Computed properties of NbMo3 (P42/mmc)

NbMo3 was derived from NbW3 (P42/mmc; itself made from W by substitution) by replacing W by Mo.

Structure relaxed by r2SCAN in a DFT program. Relaxed separately: the hybrid HSE06 and PBEsol.

Computing times, on virtual CPUs of a shared AMD EPYC server
Method | k-points | One run
r2SCAN | 8×8×8 | 53 s on 1 CPU
PBEsol | 8×8×8 | 33 s on 1 CPU
r2SCAN+SOC | 8×8×8 | 66 s on 2 CPUs
HSE06 | 7×7×7 | 35 s on 8 CPUs
HSEsol+SOC | 7×7×7 | 3.7 min on 16 CPUs
One run is the wall time to compute the 8-atom cell from scratch, at fixed geometry with those k-points, plus any analysis of its bands, orbitals and charges, which differs between methods.

The resistivity is only the part that phonons cause in a perfect, ordered crystal, by the Boltzmann equation with harmonic phonons and no thermal expansion. In tests, half of 74 compounds measured 1.1 to 2 times r2SCAN's value, or 1.2 to 2.1 times PBEsol's, in part from their defects. A quarter measured more, carbides often several times as much, and a few about a third less than was computed. The mean over directions is the inverse of the mean conductivity, and is near a polycrystal's value. HSE06 tends to make a metal's bands too wide and its moments too large, so a GGA is often nearer to measurement.

data_NbMo3
_symmetry_space_group_name_H-M 'P42/mmc'
_symmetry_Int_Tables_number 131
_cell_length_a 5.076
_cell_length_b 5.076
_cell_length_c 5.1
_cell_angle_alpha 90
_cell_angle_beta 90
_cell_angle_gamma 90
loop_
_atom_site_label
_atom_site_fract_x
_atom_site_fract_y
_atom_site_fract_z
Nb1 0 0 0.25
Mo1 0.5 0.2507 0
Mo2 0 0.5 0

Property | Method and value
Formation energy (eV/atom) | r2SCAN gives 0.078, HSE06 gives 0.099, PBEsol gives 0.074
Volume per atom (Å³) | r2SCAN gives 16.42, HSE06 gives 16.18, PBEsol gives 16.09
Resistivity from phonons at 300 K (mean over directions), in μΩ cm | r2SCAN gives 34.9, PBEsol gives 34.3
Bulk modulus (GPa) | HSE06 gives 260, PBEsol gives 250

It has no band gap in r2SCAN, and the states at the Fermi level are mainly Mo d and Nb d. It has none in HSE06 or HSEsol+SOC either.

At 0 K, r2SCAN finds no imaginary vibration in a supercell of 64 atoms. In r2SCAN it is unstable against its elements.